Relaxed structures: Pt4Ni4Ga

Films of Pt4Ni4Ga were cut with (100) or (110) faces. Each has the bulk's composition, and bare surfaces. Indices refer to the conventional cell of the ordered crystal (I4/mmm). The in-plane lattice was held at the bulk's, and all atoms relaxed.

Pt4Ni4Ga (I4/mmm), spin-polarized, relaxed in PBEsol:
{"group": "I4/mmm", "cell": {"a": 7.834, "c": 3.76}, "sites": [["Ga", "2a", 0, 0, 0], ["Ni", "8h", 0.1643, 0.1643, 0.5], ["Pt", "8i", 0, 0.3208, 0]]}

The (100) surface of Pt4Ni4Ga (I4/mmm), 7.8 Å film, spin-polarized, relaxed in PBEsol:
18
Lattice="7.8335 0 0 0 3.7597 0 0 0 19.7241" pbc="T T F"
Pt 0 0 6.601
Ni 2.682 0 6.797
Ni 5.152 0 6.797
Ga 3.917 1.88 7.808
Pt 1.382 1.88 7.876
Pt 6.452 1.88 7.876
Ni 2.606 0 9.192
Ni 5.228 0 9.192
Pt 0 0 9.372
Pt 3.917 1.88 10.352
Ni 1.311 1.88 10.532
Ni 6.523 1.88 10.532
Pt 2.535 0 11.848
Pt 5.299 0 11.848
Ga 0 0 11.916
Ni 1.235 1.88 12.927
Ni 6.599 1.88 12.927
Pt 3.917 1.88 13.123

The (100) surface of Pt4Ni4Ga (I4/mmm), 7.8 Å film, spin-polarized, relaxed in r2SCAN (doubtful):
18
Lattice="7.8485 0 0 0 3.8242 0 0 0 19.7241" pbc="T T F"
Pt 0 0 6.602
Ni 2.702 0 6.811
Ni 5.146 0 6.811
Ga 3.924 1.912 7.796
Pt 1.392 1.912 7.867
Pt 6.457 1.912 7.867
Ni 2.612 0 9.185
Ni 5.236 0 9.185
Pt 0 0 9.384
Pt 3.924 1.912 10.34
Ni 1.312 1.912 10.539
Ni 6.536 1.912 10.539
Ga 0 0 11.929
Pt 2.533 0 11.858
Pt 5.316 0 11.858
Ni 1.222 1.912 12.913
Ni 6.626 1.912 12.913
Pt 3.924 1.912 13.122

The (110) surface of Pt4Ni4Ga (I4/mmm), 11.1 Å film, spin-polarized, relaxed in PBEsol:
18
Lattice="5.8494 0 0 -1.2083 3.5603 0 0 0 22.1794" pbc="T T F"
Ni 0 0 6.63
Pt 3.565 1.21 6.558
Pt 1.076 2.35 6.558
Ni 1.74 0.59 8.304
Ga -0.604 1.78 8.321
Ni 2.902 2.97 8.304
Ni 0 0 10.119
Pt 3.566 1.21 10.103
Pt 1.075 2.35 10.103
Pt 1.679 0.57 12.077
Ni -0.604 1.78 12.06
Pt 2.962 2.991 12.077
Ga 0 0 13.858
Ni 3.506 1.19 13.876
Ni 1.135 2.371 13.876
Ni -0.604 1.78 15.549
Pt 1.68 0.57 15.621
Pt 2.961 2.99 15.621

The (110) surface of Pt4Ni4Ga (I4/mmm), 11.1 Å film, spin-polarized, relaxed in r2SCAN (doubtful):
18
Lattice="5.8698 -0.0271 0 -1.229 3.6213 0 0 0 22.1794" pbc="T T F"
Ni 0 0 6.614
Pt 3.57 1.212 6.566
Pt 1.071 2.383 6.566
Ni 1.719 0.584 8.296
Ga -0.614 1.811 8.318
Ni 2.921 3.011 8.296
Ni 0 0 10.097
Pt 3.578 1.214 10.097
Pt 1.063 2.38 10.097
Pt 1.678 0.569 12.082
Ni -0.614 1.811 12.082
Pt 2.963 3.025 12.082
Ga 0 0 13.861
Ni 3.536 1.2 13.883
Ni 1.105 2.394 13.883
Pt 1.685 0.572 15.613
Ni -0.614 1.811 15.565
Pt 2.955 3.022 15.613
